Relaxed structures: W3MoS4Te4

One point defect at a time was put into W3MoS4Te4: S vacancy (site 1 of 4); S vacancy (site 4 of 4). The perfect cell has 24 atoms. Its lattice was held, and the atoms relaxed.

W3MoS4Te4 (Pm), relaxed in r2SCAN+D3(BJ) (VASP):
{"group": "Pm", "cell": {"a": 5.907, "b": 3.338, "c": 13.55, "beta": 91.51}, "sites": [["Mo", "1b", 0.0548, 0.5, 0.502], ["S", "1a", 0.3184, 0, 0.8927], ["S", "1a", 0.8447, 0, 0.5989], ["S", "1b", 0.3474, 0.5, 0.6313], ["S", "1b", 0.6673, 0.5, 0.4171], ["Te", "1a", 0.1672, 0, 0.3536], ["Te", "1a", 0.6717, 0, 0.1322], ["Te", "1b", 0.1741, 0.5, 0.0966], ["Te", "1b", 0.8163, 0.5, 0.8199], ["W", "1a", 0.4523, 0, 0.5127], ["W", "1a", 0.9326, 0, 0.9701], ["W", "1b", 0.5533, 0.5, 0.9824]]}

W3MoS4Te4 (Pm), relaxed in PBE+D3(BJ) (VASP):
{"group": "Pm", "cell": {"a": 5.891, "b": 3.314, "c": 13.113, "beta": 91.96}, "sites": [["Mo", "1a", 0.0552, 0, 0.5019], ["S", "1a", 0.3476, 0, 0.6367], ["S", "1a", 0.6693, 0, 0.4132], ["S", "1b", 0.3145, 0.5, 0.8887], ["S", "1b", 0.8462, 0.5, 0.6019], ["Te", "1a", 0.1751, 0, 0.1011], ["Te", "1a", 0.8102, 0, 0.8134], ["Te", "1b", 0.1679, 0.5, 0.348], ["Te", "1b", 0.6744, 0.5, 0.1391], ["W", "1a", 0.551, 0, 0.9824], ["W", "1b", 0.4562, 0.5, 0.5137], ["W", "1b", 0.9324, 0.5, 0.9694]]}

A neutral S vacancy (site 1 of 4) in W3MoS4Te4 (Pm), 24-atom cell, relaxed in r2SCAN+D3(BJ) (VASP):
23
Lattice="0 -6.6758 0 5.9062 -3.3379 -0.08 -0.1739 3.3379 13.5492" pbc="T T T"
W 2.559 -5.013 0.205
W 2.559 -1.663 0.205
W 0.313 -6.676 0.39
W 0.319 -3.338 0.415
S 3.931 -6.676 1.412
S 3.93 -3.338 1.405
Te 0.97 -5.023 2.431
Te 0.97 -1.653 2.431
S 3.87 -5.045 4.955
S 3.87 -1.63 4.955
S 0.935 -3.338 5.437
W 3.32 -3.338 6.54
W 3.283 -6.676 6.623
Mo 5.523 -5.103 6.725
Mo 5.523 -1.573 6.725
S 1.925 -5.026 7.746
S 1.925 -1.65 7.746
Te 4.877 -6.676 8.749
Te 4.953 -3.338 8.676
Te 1.712 -3.338 11.73
Te 1.714 0 11.741
Te 4.639 -5.001 12.181
Te 4.639 -1.675 12.181

A neutral S vacancy (site 1 of 4) in W3MoS4Te4 (Pm), 24-atom cell, relaxed in PBE+D3(BJ) (VASP):
23
Lattice="0 -6.6273 0 5.8901 -3.3136 -0.0999 -0.225 3.3136 13.1109" pbc="T T T"
W 2.556 -4.974 0.179
W 2.556 -1.654 0.179
W 0.306 -6.627 0.371
W 0.314 -3.314 0.402
S 3.928 -6.627 1.387
S 3.931 -3.314 1.381
Te 0.986 -4.991 2.429
Te 0.986 -1.636 2.429
S 3.837 -5.008 4.715
S 3.837 -1.62 4.715
S 0.91 -3.314 5.232
W 3.273 -3.314 6.314
W 3.216 -6.627 6.383
Mo 5.495 -5.054 6.493
Mo 5.495 -1.573 6.493
S 1.888 -4.984 7.553
S 1.888 -1.644 7.553
Te 4.821 -6.627 8.513
Te 4.913 -3.314 8.461
Te 1.643 -3.314 11.243
Te 1.649 0 11.252
Te 4.57 -4.962 11.701
Te 4.57 -1.665 11.701

A neutral S vacancy (site 4 of 4) in W3MoS4Te4 (Pm), 24-atom cell, relaxed in r2SCAN+D3(BJ) (VASP):
23
Lattice="0 -6.6758 0 5.9062 -3.3379 -0.08 -0.1739 3.3379 13.5492" pbc="T T T"
W 2.591 -5.007 0.23
W 2.591 -1.669 0.232
W 0.347 -6.676 0.428
W 0.347 -3.338 0.428
S 3.963 -6.676 1.434
S 3.963 -3.338 1.434
Te 1.006 -5.007 2.454
Te 0.997 -1.669 2.455
S 3.936 -1.669 4.836
S 3.751 -5.007 4.927
S 0.959 -3.342 5.52
S 0.959 0.005 5.52
W 3.223 -6.81 6.448
W 3.223 -3.203 6.448
Mo 5.53 -1.669 6.593
Mo 5.429 -5.007 6.653
S 1.896 -1.669 7.862
Te 4.856 -6.7 8.619
Te 4.856 -3.313 8.619
Te 1.743 -3.339 11.763
Te 1.743 0.001 11.763
Te 4.671 -5.007 12.199
Te 4.671 -1.669 12.199

A neutral S vacancy (site 4 of 4) in W3MoS4Te4 (Pm), 24-atom cell, relaxed in PBE+D3(BJ) (VASP):
23
Lattice="0 -6.6273 0 5.8901 -3.3136 -0.0999 -0.225 3.3136 13.1109" pbc="T T T"
W 2.592 -4.97 0.202
W 2.592 -1.657 0.207
W 0.341 -6.627 0.409
W 0.341 -3.314 0.409
S 3.964 -6.627 1.412
S 3.964 -3.314 1.412
Te 1.022 -4.97 2.446
Te 1.011 -1.657 2.447
S 3.89 -1.657 4.632
S 3.726 -4.97 4.689
S 0.919 -3.311 5.29
S 0.919 -0.002 5.29
W 3.162 -6.739 6.243
W 3.162 -3.202 6.243
Mo 5.396 -4.97 6.427
Mo 5.515 -1.657 6.381
S 1.851 -1.657 7.668
Te 4.821 -6.652 8.417
Te 4.821 -3.289 8.417
Te 1.677 -3.315 11.275
Te 1.677 0.001 11.275
Te 4.602 -4.97 11.714
Te 4.603 -1.657 11.717
